Crystal record: CdGeTeSe (P-6m2)

This crystal was modelled from CdGeSSe (P-6m2; itself made from InSe by substitution) by replacing S by Te.

Structure relaxed by rev-vdW-DF2 in the program VASP.

Computing times, on virtual CPUs of a shared server
Method | k-points | One run
rev-vdW-DF2 (VASP) | 7×7×2 | 3.3 min on 4 CPUs
r2SCAN+rVV10 (VASP) | 7×7×2 | 11 min on 2 CPUs
One run is the wall time to compute the 8-atom cell from scratch, at fixed geometry with those k-points, plus any analysis of its bands, orbitals and charges, which differs between methods.

An atom moved by 1.2 Å as the cell relaxed, so its bonds may not be those that it was built with. The cell's proportions changed by 26% as it relaxed. A machine-learned potential finds that this structure, once disturbed, distorts and gains at least 179 meV per atom.

Method | Formation energy (eV/atom) | Volume per atom (Å³)
rev-vdW-DF2 | −0.117 | 34.73

It has no band gap in rev-vdW-DF2. Local-orbital LDA in the program SIESTA disagrees on the volume per atom, giving 32.07 Å³.

At 0 K, local-orbital LDA in the program SIESTA finds a vibration that is very soft or unstable.

The crystal is hexagonal (P-6m2). Its primitive cell in fractional coordinates:
a, b, c = 4.714, 4.714, 14.437 Å; α, β, γ = 90°, 90°, 120°
Te 0.3333 0.6667 0.8679
Te 0.3333 0.6667 0.1321
Ge 0.3333 0.6667 0.6613
Ge 0.3333 0.6667 0.3387
Se 0 0 0.3728
Se 0 0 0.6272
Cd 0 0 0.1875
Cd 0 0 0.8125

Cd has 1 Se at 2.67 and 3 Te at 2.84 Å; Ge has 3 Se at 2.77 and 1 Te at 2.98 Å.